Crystal record: ZrBi (P213)

The starting structure is a calculated one from the Alexandria database (agm002194330).

We optimised the atoms and lattice with plane-wave r2SCAN in our DFT code, keeping the symmetry. We then ran the hybrid HSE06 (our DFT code) on the result. For comparison we relaxed it with PBEsol (our DFT code) and the machine-learned potential PET-OMAD-S.

Computing times, on virtual CPUs of a shared AMD EPYC server
Method | k-points | One run
r2SCAN (our DFT code) | 7×7×7 | 68 s on 1 CPU
r2SCAN (VASP) | 7×7×7 | not given
PBEsol (our DFT code) | 7×7×7 | 29 s on 1 CPU
TASK (VASP) | 7×7×7 | not given
r2SCAN+rVV10+SOC (our DFT code) | 7×7×7 | 76 s on 2 CPUs
HSE06 (our DFT code) | 7×7×7 | 2 min on 8 CPUs
PET-OMAD-S | n/a | under 1 s on 1 CPU
One run is the wall time to compute the 8-atom cell from scratch, at fixed geometry with those k-points, plus any analysis of its bands, orbitals and charges, which differs between methods.

HSE06 tends to make a metal's bands too wide and its moments too large, so a GGA is often nearer to measurement. The density of states is a broadened average over interpolated bands, and can be 20% or more from the value at the Fermi level itself.

The crystal is cubic, P213 (No. 198), with a = 5.812 Å. Its sites are Zr 4a (0.143, 0.857, 0.357); Bi 4a (0.343, 0.343, 0.343).

At 0 K, PBEsol finds no imaginary vibration at the zone centre.

Property | r2SCAN | HSE06 | PBEsol | PET-OMAD-S
Formation energy (eV/atom) | −0.475 | n/a | −0.481 | −0.486
Volume per atom (Å³) | 24.54 | n/a | 23.77 | 23.78
Bulk modulus (GPa) | n/a | n/a | 102 | 92
Density of states within 0.4 eV of E_F (states/eV per atom) | 0.46 | 0.39 | 0.50 | n/a
Shear modulus (GPa) | n/a | n/a | 54 | 42
Debye temperature from elasticity (K) | n/a | n/a | 261 | 231

It has no band gap in r2SCAN, and the states at the Fermi level are mainly Zr d. It has none in HSE06 either.